Relaxed structures: La3CrAl3Ge2

One point defect at a time was put into La3CrAl3Ge2: Cr-on-Al antisite; Ge vacancy. The perfect cell has 27 atoms. Its lattice was held, and the atoms relaxed.

La3CrAl3Ge2 (P31m), spin-polarized, relaxed in PBEsol:
{"group": "P31m", "cell": {"a": 7.158, "c": 4.428}, "sites": [["Al", "3c", 0, 0.7694, 0.5001], ["Cr", "1a", 0, 0, 0.0002], ["Ge", "2b", "1/3", "2/3", 0.4998], ["La", "3c", 0, 0.4063, 0]]}

La3CrAl3Ge2 (P31m), spin-polarized, relaxed in r2SCAN:
{"group": "P31m", "cell": {"a": 7.278, "c": 4.478}, "sites": [["Al", "3c", 0, 0.2299, 0.5], ["Cr", "1a", 0, 0, 0], ["Ge", "2b", "1/3", "2/3", 0.5001], ["La", "3c", 0, 0.5908, 0.9999]]}

A neutral Cr-on-Al antisite in La3CrAl3Ge2 (P31m), 27-atom cell, spin-polarized, relaxed in PBEsol (doubtful):
27
Lattice="3.579 -6.1989 -4.4283 -7.1579 0 -4.4283 3.579 6.1989 -4.4283" pbc="T T T"
Cr -0.022 0.038 -13.221
Al -0.864 -1.396 -11.076
Al 1.641 0.051 -11.076
Cr -0.774 1.341 -11.055
La -2.103 -3.664 -8.872
La 1.445 -2.504 -8.867
Cr -0.029 0.049 -8.93
La 4.225 -0.01 -8.872
La -2.125 3.681 -8.864
La -2.943 -0.025 -8.831
La 1.494 2.537 -8.831
Al -0.831 -1.428 -6.653
Al 1.652 0.005 -6.653
Al -0.828 1.435 -6.663
Ge -3.573 2.071 -6.651
Ge -0.007 4.13 -6.651
Ge 0.013 -4.127 -6.645
Ge -3.583 -2.142 -6.63
Ge 3.567 -2.075 -6.645
Ge 3.647 2.032 -6.63
La 1.456 -2.521 -4.41
La -2.906 -0.001 -4.434
Cr 0.002 -0.003 -4.433
La 1.454 2.516 -4.434
Al -0.822 -1.421 -2.199
Al 1.642 0.001 -2.199
Al -0.826 1.43 -2.203

A neutral Cr-on-Al antisite in La3CrAl3Ge2 (P31m), 27-atom cell, spin-polarized, relaxed in r2SCAN (doubtful):
27
Lattice="3.6389 -6.3028 -4.4775 -7.2779 0 -4.4775 3.6389 6.3028 -4.4775" pbc="T T T"
Al -0.86 -1.333 -11.196
Al 1.584 0.078 -11.196
Cr -0.914 1.583 -11.197
La -2.143 -3.717 -8.965
La 1.493 -2.585 -8.967
La -2.959 0.002 -8.951
La 4.291 -0.003 -8.965
La 1.478 2.564 -8.951
Cr 0.042 -0.073 -8.858
La -2.144 3.714 -8.942
Ge -0.005 -4.203 -6.718
Ge -3.637 -2.113 -6.718
Ge 3.642 -2.097 -6.718
Al -0.85 -1.486 -6.695
Al 1.712 -0.007 -6.695
Al -0.842 1.459 -6.713
Ge -3.627 2.085 -6.713
Ge 3.648 2.093 -6.718
Ge 0.007 4.183 -6.713
La 1.495 -2.589 -4.478
La -2.994 -0.011 -4.472
Cr -0.002 0.003 -4.471
La 1.507 2.587 -4.472
Al -0.851 -1.511 -2.257
Al 1.735 -0.018 -2.257
Al -0.842 1.459 -2.237
Cr 0.036 -0.063 -0.106

A neutral Ge vacancy in La3CrAl3Ge2 (P31m), 27-atom cell, spin-polarized, relaxed in PBEsol:
{"group": "R3", "cell": {"a": 12.398, "c": 13.285}, "sites": [["Al", "9b", 0.1465, 0.3986, 0.1673], ["Al", "9b", 0.1542, 0.4122, 0.499], ["Al", "9b", 0.1551, 0.4112, 0.8336], ["Cr", "9b", 0, 0.3349, 0.3333], ["Ge", "3a", 0, 0, 0.1698], ["Ge", "3a", 0, 0, 0.8294], ["Ge", "9b", 0.0041, 0.6682, 0.8334], ["La", "9b", 0.0608, 0.8657, 0.3375], ["La", "9b", 0.0617, 0.8655, 0.9995], ["La", "9b", 0.0619, 0.8645, 0.6633]]}

A neutral Ge vacancy in La3CrAl3Ge2 (P31m), 27-atom cell, spin-polarized, relaxed in r2SCAN (doubtful):
{"group": "R3", "cell": {"a": 12.606, "c": 13.433}, "sites": [["Al", "9b", 0.1489, 0.3996, 0.8343], ["Al", "9b", 0.1544, 0.4122, 0.5009], ["Al", "9b", 0.1549, 0.4139, 0.1651], ["Cr", "9b", 0.0028, 0.3345, 0.3334], ["Ge", "3a", 0, 0, 0.4943], ["Ge", "3a", 0, 0, 0.8376], ["Ge", "9b", 0.0062, 0.669, 0.5001], ["La", "9b", 0.0584, 0.8647, 0.0062], ["La", "9b", 0.0585, 0.8642, 0.6661], ["La", "9b", 0.0588, 0.8628, 0.3278]]}
